Relaxed structures: AgAuF4

The amount of O in AgAuF4 was varied, by putting it in place of one F atom in cells of 24 and 12 atoms. In each cell the atoms and the lattice relaxed.

AgAuF4 (I4/mcm), relaxed in LDA (VASP):
{"group": "I4/mcm", "cell": {"a": 5.523, "c": 10.591}, "sites": [["Ag", "4a", 0, 0, 0.25], ["Au", "4d", 0, 0.5, 0], ["F", "16l", 0.1769, 0.3231, 0.1302]]}

O substituting for F in AgAuF4 (I4/mcm), 6.25% O, spin-polarized, relaxed in LDA (VASP):
24
Lattice="-2.7579 2.7299 5.2332 2.7299 -2.7579 5.2332 5.5322 5.5322 -0.0293" pbc="T T T"
F 0.982 1.768 1.345
F 4.613 3.833 1.433
Ag 2.762 2.766 2.545
Ag -0.082 0.13 2.765
F 1.818 0.999 3.822
O -1.049 1.695 3.833
F 4.541 1.797 3.794
F 0.898 3.642 3.773
F 6.51 3.766 3.796
F 3.668 4.467 3.909
Au 2.752 0.008 5.21
Au -0.073 2.671 5.169
Au 5.521 2.777 5.16
Au 2.783 5.527 5.292
F 4.542 1.798 6.531
F 0.967 3.711 6.519
F 6.494 3.75 6.537
F 1.754 0.968 6.578
F -1.007 1.737 6.622
F 3.819 4.599 6.666
Ag 2.752 2.748 7.779
Ag 0.116 -0.096 7.998
F 0.985 1.804 9.055
F 4.453 3.654 9.143

O substituting for F in AgAuF4 (I4/mcm), 12.5% O, spin-polarized, relaxed in LDA (VASP):
12
Lattice="-5.5023 -0.051 0.0173 0.051 5.5023 -0.0173 -2.7588 -2.7588 -5.1671" pbc="T T T"
Au -8.204 -0.027 -5.106
F -4.534 -1.808 -3.893
F -3.641 1.05 -3.762
F -6.465 1.712 -3.834
F -7.178 -0.966 -3.744
Ag -5.358 -0.11 -2.486
Ag -2.784 2.87 -2.504
F -1.816 0.909 -1.451
O -3.728 4.449 -1.448
F -4.551 1.707 -1.328
F -0.967 3.676 -1.346
Au -2.759 5.418 -0.101
